Relaxed structures: ZrTe

The amount of Ti in ZrTe was varied, by putting it in place of one Zr atom in cells of 36, 16 and 8 atoms. In each cell the atoms and the lattice relaxed.

Ti substituting for Zr in ZrTe (P-6m2), 5.56% Ti, relaxed in PBE (VASP):
{"group": "R3m", "cell": {"a": 11.367, "c": 23.278}, "sites": [["Te", "9b", 0.1093, 0.2185, 0.9709], ["Te", "9b", 0.1093, 0.2185, 0.8069], ["Te", "9b", 0.1107, 0.5553, 0.9725], ["Te", "9b", 0.1107, 0.5553, 0.1387], ["Te", "9b", 0.111, 0.2219, 0.6387], ["Te", "9b", 0.111, 0.2219, 0.139], ["Ti", "3a", 0, 0, 0.8889], ["Zr", "3a", 0, 0, 0.0557], ["Zr", "3a", 0, 0, 0.2225], ["Zr", "3a", 0, 0, 0.3888], ["Zr", "3a", 0, 0, 0.5552], ["Zr", "3a", 0, 0, 0.7221], ["Zr", "18c", 0, 0.3336, 0.8889], ["Zr", "18c", 0.0016, 0.3339, 0.7222]]}

Ti substituting for Zr in ZrTe (P-6m2), 12.5% Ti, relaxed in PBE (VASP):
{"group": "P-6m2", "cell": {"a": 7.569, "c": 7.722}, "sites": [["Te", "2i", "2/3", "1/3", 0.251], ["Te", "6n", 0.1642, 0.3283, 0.246], ["Ti", "1a", 0, 0, 0], ["Zr", "1b", 0, 0, 0.5], ["Zr", "3j", 0.5004, 0.0009, 0], ["Zr", "3k", 0.0033, 0.5016, 0.5]]}

Ti substituting for Zr in ZrTe (P-6m2), 25% Ti, relaxed in PBE (VASP):
8
Lattice="-1.8853 3.2654 -3.8343 1.8853 -3.2654 -3.8343 -3.7771 -6.5346 0" pbc="T T T"
Te -3.751 -6.52 -5.751
Te -1.917 -3.284 -5.712
Zr -1.885 -7.619 -3.834
Ti -3.793 -4.367 -3.834
Zr 0.018 -4.371 -3.834
Zr -1.891 -1.064 -3.834
Te -1.917 -3.284 -1.957
Te -3.751 -6.52 -1.917
